Relaxed structures: SrCaBi

In SrCaBi, every Sr atom was replaced by Ba, La or Eu. Each began in the structure of SrCaBi, and the atoms and the lattice relaxed within its symmetry.

SrCaBi (I4/mmm), relaxed in PBE (CP2K):
{"group": "I4/mmm", "cell": {"a": 5.05, "c": 17.551}, "sites": [["Bi", "4e", 0, 0, 0.14], ["Ca", "4e", 0, 0, 0.3228], ["Sr", "4c", 0, 0.5, 0]]}

BaCaBi (I4/mmm), relaxed in PBE (CP2K):
{"group": "I4/mmm", "cell": {"a": 5.088, "c": 18.223}, "sites": [["Ba", "4c", 0, 0.5, 0], ["Bi", "4e", 0, 0, 0.1433], ["Ca", "4e", 0, 0, 0.3191]]}

LaCaBi (I4/mmm), relaxed in PBEsol (VASP):
{"group": "I4/mmm", "cell": {"a": 4.641, "c": 17.807}, "sites": [["Bi", "4e", 0, 0, 0.1411], ["Ca", "4e", 0, 0, 0.3225], ["La", "4c", 0, 0.5, 0]]}

LaCaBi (I4/mmm), held on the lattice of SrCaBi, relaxed in PBEsol (VASP):
{"group": "I4/mmm", "cell": {"a": 4.916, "c": 17.315}, "sites": [["Bi", "4e", 0, 0, 0.1392], ["Ca", "4e", 0, 0, 0.3248], ["La", "4c", 0, 0.5, 0]]}
